Orthorhombic RuCoIrNiSi8 from first principles

This crystal was modelled from RuCo2NiSi8 (Pmmm; itself made from NiSi2 by substitution) by replacing 50% of the Co by Ir in an ordered pattern.

Structure relaxed by PBEsol in a DFT program. Relaxed separately: the machine-learned potential PET-OMat-S and r2SCAN.

Computing times, on virtual CPUs of a shared Intel Xeon (Granite Rapids) server
Method | k-points | One run
PBEsol | 8×5×4 | 2.8 min on 1 CPU
r2SCAN | 8×5×4 | 5 min on 2 CPUs
PET-OMat-S | n/a | under 1 s on 1 CPU
One run is the wall time to compute the 12-atom cell from scratch, at fixed geometry with those k-points, plus any analysis of its bands, orbitals and charges, which differs between methods.

A machine-learned potential finds that this structure, once disturbed, distorts and gains at least 16 meV per atom. The density of states is a broadened average over interpolated bands, and can be 20% or more from the value at the Fermi level itself. The properties listed below are for a state with no moment on Co or Ni.

Method | Formation energy (eV/atom) | Volume per atom (Å³) | Bulk modulus (GPa) | Density of states within 0.4 eV of E_F (states/eV per atom)
PBEsol | −0.493 | 13.82 | n/a | 0.36
PET-OMat-S | −0.401 | 14.26 | 160 | n/a
r2SCAN | −0.405 | 13.85 | n/a | 0.32

It has no band gap in PBEsol.

At 0 K, PBEsol finds no imaginary vibration at the zone centre, though PET-OMat-S finds it unstable, with imaginary vibration in a supercell of 48 atoms (down to 117i cm⁻¹).

The crystal is orthorhombic (Pmm2). Its primitive cell in POSCAR format:
RuCoIrNiSi8
1.0
3.8328 0 0
0 5.591 0
0 0 7.7411
Si Ir Co Ni Ru
8 1 1 1 1
Direct
0 0.2615 0.0127
0 0.7668 0.4884
0 0.2332 0.4884
0 0.7385 0.0127
0.5 0.731 0.7543
0.5 0.2327 0.2439
0.5 0.7673 0.2439
0.5 0.269 0.7543
0 0 0.7632
0 0 0.2419
0.5 0.5 0.008
0.5 0.5 0.4885